Relaxed structures: WGePbO6

Hydrostatic pressure was applied to WGePbO6. The atoms and the lattice relaxed at each pressure.

WGePbO6 (P2), at 0.5 GPa, relaxed in PBEsol (VASP):
{"group": "P2", "cell": {"a": 5.877, "b": 5.194, "c": 5.911, "beta": 104.75}, "sites": [["Ge", "1d", 0.5, 0.3773, 0.5], ["O", "2e", 0.0807, 0.7644, 0.7474], ["O", "2e", 0.2636, 0.147, 0.4985], ["O", "2e", 0.4163, 0.5155, 0.2324], ["Pb", "1c", 0.5, 0.8059, 0], ["W", "1b", 0, 0.963, 0.5]]}

WGePbO6 (P2), at 1 GPa, relaxed in PBEsol (VASP):
{"group": "P2", "cell": {"a": 5.896, "b": 4.968, "c": 5.896, "beta": 105.18}, "sites": [["Ge", "1d", 0.5, 0.6162, 0.5], ["O", "2e", 0.2306, 0.4744, 0.4115], ["O", "2e", 0.2514, 0.2533, 0.916], ["O", "2e", 0.4995, 0.8555, 0.2638], ["Pb", "1b", 0, 0.1713, 0.5], ["W", "1c", 0.5, 0.0462, 0]]}

WGePbO6 (P2), at 2 GPa, relaxed in PBEsol (VASP):
{"group": "P2", "cell": {"a": 5.901, "b": 4.624, "c": 5.938, "beta": 106.17}, "sites": [["Ge", "1d", 0.5, 0.6055, 0.5], ["O", "2e", 0.2279, 0.4588, 0.4048], ["O", "2e", 0.2506, 0.282, 0.91], ["O", "2e", 0.4996, 0.8587, 0.7361], ["Pb", "1b", 0, 0.1353, 0.5], ["W", "1c", 0.5, 0.0599, 0]]}
